Relaxed structures: Zr3SSe5

Hydrostatic pressure was applied to Zr3SSe5. The atoms and the lattice relaxed at each pressure.

Zr3SSe5 (P3m1), relaxed in HSE06+D3(BJ) (VASP):
{"group": "P3m1", "cell": {"a": 3.704, "c": 17.659}, "sites": [["S", "1b", "1/3", "2/3", 0.0841], ["Se", "1b", "1/3", "2/3", 0.4204], ["Se", "1b", "1/3", "2/3", 0.7571], ["Se", "1c", "2/3", "1/3", 0.2412], ["Se", "1c", "2/3", "1/3", 0.5778], ["Se", "1c", "2/3", "1/3", 0.9151], ["Zr", "1a", 0, 0, 0.006], ["Zr", "1a", 0, 0, 0.3308], ["Zr", "1a", 0, 0, 0.6675]]}

Zr3SSe5 (P3m1), relaxed in LDA (CP2K):
{"group": "P3m1", "cell": {"a": 3.689, "c": 17.839}, "sites": [["S", "1b", "1/3", "2/3", 0.0834], ["Se", "1b", "1/3", "2/3", 0.419], ["Se", "1b", "1/3", "2/3", 0.7564], ["Se", "1c", "2/3", "1/3", 0.2416], ["Se", "1c", "2/3", "1/3", 0.5789], ["Se", "1c", "2/3", "1/3", 0.9162], ["Zr", "1a", 0, 0, 0.0065], ["Zr", "1a", 0, 0, 0.3303], ["Zr", "1a", 0, 0, 0.6677]]}

Zr3SSe5 (P3m1), at 1 GPa, relaxed in r2SCAN+D3(BJ) (our DFT code):
{"group": "P3m1", "cell": {"a": 3.749, "c": 17.988}, "sites": [["S", "1b", "1/3", "2/3", 0.0824], ["Se", "1b", "1/3", "2/3", 0.4181], ["Se", "1b", "1/3", "2/3", 0.7553], ["Se", "1c", "2/3", "1/3", 0.2428], ["Se", "1c", "2/3", "1/3", 0.5799], ["Se", "1c", "2/3", "1/3", 0.9172], ["Zr", "1a", 0, 0, 0.0062], ["Zr", "1a", 0, 0, 0.3305], ["Zr", "1a", 0, 0, 0.6676]]}

Zr3SSe5 (P3m1), at 1 GPa, relaxed in rVV10 (our DFT code):
{"group": "P3m1", "cell": {"a": 3.784, "c": 18.051}, "sites": [["S", "1b", "1/3", "2/3", 0.0834], ["Se", "1b", "1/3", "2/3", 0.4193], ["Se", "1b", "1/3", "2/3", 0.7568], ["Se", "1c", "2/3", "1/3", 0.2412], ["Se", "1c", "2/3", "1/3", 0.5786], ["Se", "1c", "2/3", "1/3", 0.916], ["Zr", "1a", 0, 0, 0.0068], ["Zr", "1a", 0, 0, 0.3302], ["Zr", "1a", 0, 0, 0.6677]]}

Zr3SSe5 (P3m1), at 1 GPa, relaxed in HSE06+D3(BJ) (VASP):
{"group": "P3m1", "cell": {"a": 3.686, "c": 17.446}, "sites": [["S", "1b", "1/3", "2/3", 0.0854], ["Se", "1b", "1/3", "2/3", 0.4216], ["Se", "1b", "1/3", "2/3", 0.7584], ["Se", "1c", "2/3", "1/3", 0.2398], ["Se", "1c", "2/3", "1/3", 0.5767], ["Se", "1c", "2/3", "1/3", 0.9138], ["Zr", "1a", 0, 0, 0.006], ["Zr", "1a", 0, 0, 0.3307], ["Zr", "1a", 0, 0, 0.6676]]}

Zr3SSe5 (P3m1), at 2 GPa, relaxed in r2SCAN+D3(BJ) (our DFT code):
{"group": "P3m1", "cell": {"a": 3.731, "c": 17.739}, "sites": [["S", "1b", "1/3", "2/3", 0.0838], ["Se", "1b", "1/3", "2/3", 0.4194], ["Se", "1b", "1/3", "2/3", 0.7567], ["Se", "1c", "2/3", "1/3", 0.2414], ["Se", "1c", "2/3", "1/3", 0.5786], ["Se", "1c", "2/3", "1/3", 0.9159], ["Zr", "1a", 0, 0, 0.0063], ["Zr", "1a", 0, 0, 0.3304], ["Zr", "1a", 0, 0, 0.6676]]}

Zr3SSe5 (P3m1), at 2 GPa, relaxed in rVV10 (our DFT code):
{"group": "P3m1", "cell": {"a": 3.765, "c": 17.83}, "sites": [["S", "1b", "1/3", "2/3", 0.0847], ["Se", "1b", "1/3", "2/3", 0.4205], ["Se", "1b", "1/3", "2/3", 0.758], ["Se", "1c", "2/3", "1/3", 0.2399], ["Se", "1c", "2/3", "1/3", 0.5774], ["Se", "1c", "2/3", "1/3", 0.9148], ["Zr", "1a", 0, 0, 0.0068], ["Zr", "1a", 0, 0, 0.3302], ["Zr", "1a", 0, 0, 0.6677]]}

Zr3SSe5 (P3m1), at 2 GPa, relaxed in HSE06+D3(BJ) (VASP):
{"group": "P3m1", "cell": {"a": 3.669, "c": 17.275}, "sites": [["S", "1b", "1/3", "2/3", 0.0864], ["Se", "1b", "1/3", "2/3", 0.4225], ["Se", "1b", "1/3", "2/3", 0.7595], ["Se", "1c", "2/3", "1/3", 0.2387], ["Se", "1c", "2/3", "1/3", 0.5757], ["Se", "1c", "2/3", "1/3", 0.9129], ["Zr", "1a", 0, 0, 0.0061], ["Zr", "1a", 0, 0, 0.3306], ["Zr", "1a", 0, 0, 0.6676]]}

Zr3SSe5 (P3m1), at 4 GPa, relaxed in r2SCAN+D3(BJ) (our DFT code):
{"group": "P3m1", "cell": {"a": 3.699, "c": 17.392}, "sites": [["S", "1b", "1/3", "2/3", 0.0858], ["Se", "1b", "1/3", "2/3", 0.4213], ["Se", "1b", "1/3", "2/3", 0.7587], ["Se", "1c", "2/3", "1/3", 0.2393], ["Se", "1c", "2/3", "1/3", 0.5766], ["Se", "1c", "2/3", "1/3", 0.9139], ["Zr", "1a", 0, 0, 0.0064], ["Zr", "1a", 0, 0, 0.3303], ["Zr", "1a", 0, 0, 0.6677]]}

Zr3SSe5 (P3m1), at 4 GPa, relaxed in rVV10 (our DFT code):
{"group": "P3m1", "cell": {"a": 3.729, "c": 17.502}, "sites": [["S", "1b", "1/3", "2/3", 0.0867], ["Se", "1b", "1/3", "2/3", 0.4224], ["Se", "1b", "1/3", "2/3", 0.7601], ["Se", "1c", "2/3", "1/3", 0.2379], ["Se", "1c", "2/3", "1/3", 0.5754], ["Se", "1c", "2/3", "1/3", 0.9129], ["Zr", "1a", 0, 0, 0.0068], ["Zr", "1a", 0, 0, 0.3301], ["Zr", "1a", 0, 0, 0.6677]]}

Zr3SSe5 (P3m1), at 4 GPa, relaxed in HSE06+D3(BJ) (VASP):
{"group": "P3m1", "cell": {"a": 3.637, "c": 17.025}, "sites": [["S", "1b", "1/3", "2/3", 0.0881], ["Se", "1b", "1/3", "2/3", 0.424], ["Se", "1b", "1/3", "2/3", 0.7611], ["Se", "1c", "2/3", "1/3", 0.237], ["Se", "1c", "2/3", "1/3", 0.5741], ["Se", "1c", "2/3", "1/3", 0.9114], ["Zr", "1a", 0, 0, 0.0061], ["Zr", "1a", 0, 0, 0.3304], ["Zr", "1a", 0, 0, 0.6677]]}

Zr3SSe5 (P3m1), at 4 GPa, relaxed in LDA (CP2K):
{"group": "P3m1", "cell": {"a": 3.609, "c": 17.104}, "sites": [["S", "1b", "1/3", "2/3", 0.0883], ["Se", "1b", "1/3", "2/3", 0.4243], ["Se", "1b", "1/3", "2/3", 0.7616], ["Se", "1c", "2/3", "1/3", 0.2365], ["Se", "1c", "2/3", "1/3", 0.5738], ["Se", "1c", "2/3", "1/3", 0.9112], ["Zr", "1a", 0, 0, 0.0063], ["Zr", "1a", 0, 0, 0.3302], ["Zr", "1a", 0, 0, 0.6678]]}
